Relaxed structures: Hf2SnGeO8

Biaxial strain was applied to Hf2SnGeO8 in the (001) plane. Positive strain is tensile. Indices refer to the conventional cell of the ordered crystal (Cmmm). The atoms and the rest of the lattice relaxed, so that the only stress is the imposed one.

Hf2SnGeO8 (Cmmm), -0.5% biaxial strain in the (001) plane, relaxed in PBEsol (VASP):
{"group": "Cmmm", "cell": {"a": 6.611, "b": 6.67, "c": 6.265}, "sites": [["Ge", "2b", 0, 0.5, 0], ["Hf", "4k", 0, 0, 0.2437], ["O", "4g", 0.2082, 0, 0], ["O", "4h", 0.1936, 0, 0.5], ["O", "8n", 0, 0.3108, 0.2324], ["Sn", "2c", 0, 0.5, 0.5]]}

Hf2SnGeO8 (Cmmm), +0.5% biaxial strain in the (001) plane, relaxed in PBEsol (VASP):
{"group": "Cmmm", "cell": {"a": 6.678, "b": 6.737, "c": 6.225}, "sites": [["Ge", "2b", 0, 0.5, 0], ["Hf", "4k", 0, 0, 0.2439], ["O", "4g", 0.2078, 0, 0], ["O", "4h", 0.1939, 0, 0.5], ["O", "8n", 0, 0.3107, 0.2325], ["Sn", "2c", 0, 0.5, 0.5]]}

Hf2SnGeO8 (Cmmm), +1% biaxial strain in the (001) plane, relaxed in PBEsol (VASP):
{"group": "Cmmm", "cell": {"a": 6.711, "b": 6.77, "c": 6.207}, "sites": [["Ge", "2b", 0, 0.5, 0], ["Hf", "4k", 0, 0, 0.244], ["O", "4g", 0.2075, 0, 0], ["O", "4h", 0.1939, 0, 0.5], ["O", "8n", 0, 0.3107, 0.2325], ["Sn", "2c", 0, 0.5, 0.5]]}

Hf2SnGeO8 (Cmmm), +1% biaxial strain in the (001) plane, other dimensions held, relaxed in PBEsol (VASP):
{"group": "Cmmm", "cell": {"a": 6.711, "b": 6.77, "c": 6.245}, "sites": [["Ge", "2b", 0, 0.5, 0], ["Hf", "4k", 0, 0, 0.2439], ["O", "4g", 0.207, 0, 0], ["O", "4h", 0.1935, 0, 0.5], ["O", "8n", 0, 0.3109, 0.2325], ["Sn", "2c", 0, 0.5, 0.5]]}
